Crystal record: LaSn2TaO6 (Fm-3m)

This crystal was built from ScPb2TaO6 (Fm-3m) by replacing Pb by Sn, then replacing Sc by La.

VASP relaxed the cell in r2SCAN, with PBE PAW potentials (O, Sn_d, La, Ta_pv), a 520 eV cutoff, Gaussian smearing of 0.1 eV. That geometry also served for the hybrid HSE06 (VASP). A copy was also relaxed with PBEsol (VASP).

Computing times, on virtual CPUs of a shared Intel Xeon server
Method | k-points | One run
r2SCAN (VASP) | 7×7×7 | 6.9 min on 1 CPU
PBEsol (VASP) | 7×7×7 | 2.5 min on 1 CPU
SCAN+rVV10 (VASP) | 7×7×7 | 4 min on 2 CPUs
SCAN (VASP) | 7×7×7 | 2.2 min on 2 CPUs
HSE06 (VASP) | 6×6×6 | 17 min on 16 CPUs
One run is the wall time to compute the 10-atom cell from scratch, at fixed geometry with those k-points, plus any analysis of its bands, orbitals and charges, which differs between methods. HSE06 (VASP) takes its exact exchange from every second k-point along each axis.

A machine-learned potential finds that this structure, once disturbed, distorts and gains at least 286 meV per atom. Optical values are for the mean permittivity over polarisations, from direct transitions, broadened by 0.1 eV or more, and lack excitons, local fields and phonons. They have a k-mesh of their own (10×10×10), which can leave them a few per cent off. For HSE06 they come from the transitions of r2SCAN, all moved by the difference between the direct gaps, which can jump by a few tenths of an eV where that gap changes its k-point or its bands. The onset of absorption is not the band gap. In tests on known crystals, it was typically 23% too low in PBEsol and 8% too low in r2SCAN, but 9% too high with the hybrid HSE06. In tests on transparent crystals, the index at 589 nm was typically 11% too high in PBEsol and 6% too high in r2SCAN, and 3 or 4% off with the hybrid HSE06.

The crystal is cubic (Fm-3m). Its primitive cell in extended XYZ format, in Å:
10
Lattice="0 4.3014 4.3014 4.3014 0 4.3014 4.3014 4.3014 0" pbc="T T T"
O 2.324 4.301 4.301
O 6.279 4.301 4.301
O 4.301 2.324 4.301
O 4.301 6.279 4.301
O 4.301 4.301 2.324
O 4.301 4.301 6.279
La 0 0 0
Ta 4.301 4.301 4.301
Sn 2.151 2.151 2.151
Sn 6.452 6.452 6.452

Property | Method and value
Band gap (eV) | r2SCAN gives 1.60, HSE06 gives 2.28, PBEsol gives 1.18
Formation energy (eV/atom) | r2SCAN gives −2.219, PBEsol gives −2.127
Volume per atom (Å³) | r2SCAN gives 15.92, PBEsol gives 15.68
Onset of strong absorption (10 per μm), in eV | r2SCAN gives 2.86, HSE06 gives 3.43, PBEsol gives 2.52
Reflectance at 589 nm (%) | r2SCAN gives 25.1, HSE06 gives 21.9, PBEsol gives 28.6

In r2SCAN the gap is direct; the valence edge is mainly O p; the conduction edge is mainly Sn p.

At 0 K, PBEsol finds it unstable, with imaginary vibration at the zone centre (down to 232i cm⁻¹).